Computed properties of PtCdIn8 (C222)

This crystal was derived from NiCdIn8 (C2; itself made from AuSn4 by substitution) by replacing Ni by Pt.

Method
VASP relaxed the cell in PBEsol, with PBE PAW potentials (Cd, In_d, Pt), a 450 eV cutoff, Gaussian smearing of 0.1 eV. A copy was also relaxed with the machine-learned potential SevenNet-l3i5.

Computing times, on virtual CPUs of a shared server
Method | k-points | One run
PBEsol (VASP) | 6×6×5 | 2 min on 4 CPUs
SevenNet-l3i5 | n/a | under 1 s on 1 CPU
One run is the wall time to compute the 10-atom cell from scratch, at fixed geometry with those k-points, plus any analysis of its bands, orbitals and charges, which differs between methods.

The density of states is a broadened average over interpolated bands, and can be 20% or more from the value at the Fermi level itself.

Structure
The crystal is orthorhombic, C222 (No. 21), with a = 6.718 Å, b = 11.357 Å, c = 6.440 Å. Its sites are Pt 2b (0, 1/2, 0); Cd 2d (0, 0, 1/2); In 8l (0.323, 0.6261, 0.149), 8l (0.360, 0.1375, 0.320).

Stability
At 0 K, SevenNet-l3i5 finds almost no stiffness against one strain.

Properties
Property | PBEsol | SevenNet-l3i5
Formation energy (eV/atom) | −0.095 | −0.139
Volume per atom (Å³) | 24.57 | 26.01
Density of states at E_F (states/eV per atom) | 0.44 | n/a

It has no band gap in PBEsol.